Computed properties of GeGaAsSe (P3m1)

GeGaAsSe was derived from GeGaAsS (P3m1) by replacing S by Se.

How was it computed?
We optimised the atoms and lattice with plane-wave r2SCAN+D3(BJ) in VASP, keeping the symmetry. We then ran the hybrid HSE06+D3(BJ) (VASP) on the result.

Computing times, on virtual CPUs of a shared Intel Xeon server
Method | k-points | One run
r2SCAN+D3(BJ) (VASP) | 9×9×4 | 96 s on 1 CPU
r2SCAN+rVV10 (VASP) | 9×9×4 | 2.7 min on 1 CPU
TM (VASP) | 9×9×4 | 1.9 min on 1 CPU
r2SCANh (VASP) | 5×5×2 | 4.4 min on 1 CPU
HSE06+D3(BJ) (VASP) | 4×4×2 | 3.5 min on 1 CPU
One run is the wall time to compute the 4-atom cell from scratch, at fixed geometry with those k-points, plus any analysis of its bands, orbitals and charges, which differs between methods. Semilocal runs correct the energies, forces and stresses of HSE06+D3(BJ) (VASP) for a coarse k-mesh, and a single run's time leaves them out.

A mobility here is the drift mobility that phonons alone allow, with no impurities, defects or alloy disorder; a Hall mobility can be 0.6 to 2 times that. It is from the Boltzmann equation at the r2SCAN+D3(BJ) geometry, with bands fitted to a separate HSE06 run and spin–orbit coupling added. The phonons and couplings are PBEsol's, as the program for them takes no meta-GGA. The phonons are adjusted to match the speeds of sound and zone-centre vibrations of r2SCAN+D3(BJ) (VASP), and PBEsol's permittivity is lowered by a rule tuned to measured ones. In tests with r2SCAN the mobility was 0.7 to 1.2 times the highest measured one for the purest crystals (Si, Ge, GaAs and InP). Across 33 crystals this ratio was typically 1.3, as it was with PBEsol, and between 0.8 and 5 in four cases out of five. A change of under about 10% can be numerical. For electrons, two kinds of valley lie so close in energy that HSE06's usual error could change the mobility greatly. The HSE06+D3(BJ) k-mesh is coarse, which can put its gap about 0.05 eV off.

Where are the atoms?
The crystal is trigonal (P3m1). Its primitive cell in fractional coordinates:
a, b, c = 3.775, 3.775, 7.915 Å; α, β, γ = 90°, 90°, 120°
Se 0.6667 0.3333 0.8534
Ga 0 0 0.9963
Ge 0 0 0.3024
As 0.3333 0.6667 0.4439

What does the calculation predict?
Band gap (eV): r2SCAN+D3(BJ) gives 0.79, HSE06+D3(BJ) gives 1.17
Formation energy (eV/atom): r2SCAN+D3(BJ) gives −0.353
Volume per atom (Å³): r2SCAN+D3(BJ) gives 24.42
Electron mobility at 300 K (mean over directions), in cm²/(V s): r2SCAN+D3(BJ) gives 398

Local-orbital LDA in the program SIESTA disagrees on the band gap, giving 0.07 eV. Rev-vdW-DF2 in the program Quantum ESPRESSO disagrees on the band gap, giving 0.20 eV.

What is known of its stability?
At 0 K, r2SCAN+D3(BJ) finds no imaginary vibration at the zone centre.